Monoclinic NbW2Pt2Si6 from first principles

NbW2Pt2Si6 was derived from NbMo2Pt2Al6 (Cm; itself made from Mo3Al8 by substitution) by replacing Al by Si, then replacing Mo by W.

Method
We optimised the atoms and lattice with plane-wave r2SCAN, keeping the symmetry. For comparison we relaxed it with the hybrid HSE06 and PBEsol.

Computing times, on virtual CPUs of a shared AMD EPYC server
Method | k-points | One run
r2SCAN | 10×10×3 | 2.9 min on 1 CPU
PBEsol | 10×10×3 | 1.8 min on 1 CPU
r2SCAN+SOC | 10×10×3 | 2.8 min on 2 CPUs
HSE06 | 10×10×3 | 93 s on 8 CPUs
HSE12s | 10×10×3 | 1.9 min on 8 CPUs
One run is the wall time to compute the 11-atom cell from scratch, at fixed geometry with those k-points, plus any analysis of its bands, orbitals and charges, which differs between methods.

HSE06 tends to make a metal's bands too wide and its moments too large, so a GGA is often nearer to measurement. The density of states is a broadened average over interpolated bands, and can be 20% or more from the value at the Fermi level itself.

Properties
Property | r2SCAN | HSE06 | PBEsol
Formation energy (eV/atom) | −0.238 | −0.307 | −0.352
Volume per atom (Å³) | 14.49 | 14.40 | 14.33
Bulk modulus (GPa) | 197 | n/a | 204
Density of states within 0.4 eV of E_F (states/eV per atom) | 0.42 | 0.33 | 0.45
Shear modulus (GPa) | 73 | n/a | 75
Debye temperature from elasticity (K) | 358 | n/a | 363

It has no band gap in r2SCAN. It has none in HSE06 or HSE12s either.

Stability
At 0 K, PBEsol finds no imaginary vibration at the zone centre, though the machine-learned potential PET-OMAD-S finds it unstable, with imaginary vibration in a supercell of 44 atoms (down to 56i cm⁻¹).

Structure
data_NbW2Pt2Si6
_symmetry_space_group_name_H-M 'Cm'
_symmetry_Int_Tables_number 8
_cell_length_a 8.824
_cell_length_b 3.323
_cell_length_c 11.201
_cell_angle_alpha 90
_cell_angle_beta 103.96
_cell_angle_gamma 90
loop_
_atom_site_label
_atom_site_fract_x
_atom_site_fract_y
_atom_site_fract_z
Si1 0.2197 0 0.9165
Si2 0.7089 0 0.0863
Si3 0.4488 0 0.1966
Si4 0.7952 0 0.776
Si5 0.4036 0 0.5494
Si6 0.6815 0 0.4447
Nb1 0.9661 0 0.0015
W1 0.1484 0 0.6196
W2 0.9484 0 0.3921
Pt1 0.498 0 0.7724
Pt2 0.1813 0 0.245